Zn6HgTe7 (R3m)

This crystal was modelled from Cd6HgTe7 (R3m; itself made from CdTe by substitution) by replacing Cd by Zn.

VASP relaxed the cell in PBE, with PBE PAW potentials (Zn, Te, Hg), a 450 eV cutoff, Gaussian smearing of 0.02 eV. That geometry also served for r2SCAN+D3(BJ) (VASP). A copy was also relaxed with the machine-learned potential PET-OMAD-S.

Computing times, on virtual CPUs of a shared server
Method | k-points | One run
PBE (VASP) | 7×7×7 | 2.4 min on 8 CPUs
r2SCAN+D3(BJ) (VASP) | 7×7×7 | 34 min on 16 CPUs
PET-OMAD-S | n/a | under 1 s on 1 CPU
One run is the wall time to compute the 14-atom cell from scratch, at fixed geometry with those k-points, plus any analysis of its bands, orbitals and charges, which differs between methods.

Spin-orbit coupling is left out of the properties listed below, though the crystal holds Hg and Te.

The crystal is trigonal (R3m). Its primitive cell in extended XYZ format, in Å:
14
Lattice="0 0 -4.415 0 3.8235 -2.2075 25.2953 1.2745 2.2075" pbc="T T T"
Zn 3.77 1.274 -2.207
Zn 7.324 2.549 -4.415
Zn 10.87 3.823 -2.207
Zn 14.418 1.274 -2.207
Zn 17.966 2.549 0
Zn 21.509 3.823 -2.207
Te 2.906 3.823 -2.207
Te 6.451 1.274 -2.207
Te 9.999 2.549 -4.415
Te 13.546 3.823 -2.207
Te 17.094 1.274 -2.207
Te 20.643 2.549 0
Te 24.177 3.823 -2.207
Hg 0.069 3.823 -2.207

Band gap (eV): PBE gives 0.36, r2SCAN+D3(BJ) gives 0.82
Formation energy (eV/atom): PBE gives −0.411, PET-OMAD-S gives −0.356
Volume per atom (Å³): PBE gives 30.50, PET-OMAD-S gives 28.90
Bulk modulus (GPa): PET-OMAD-S gives 47
Harmonic-mean electron mass (m_e): PBE gives 0.051, r2SCAN+D3(BJ) gives 0.085

In PBE the gap is direct; the valence edge is mainly Te p; the conduction edge is mainly Zn s and Te s. Local-orbital LDA in the program SIESTA disagrees on the formation energy, giving −0.218 eV/atom.

At 0 K, PET-OMAD-S finds a vibration that is very soft or unstable.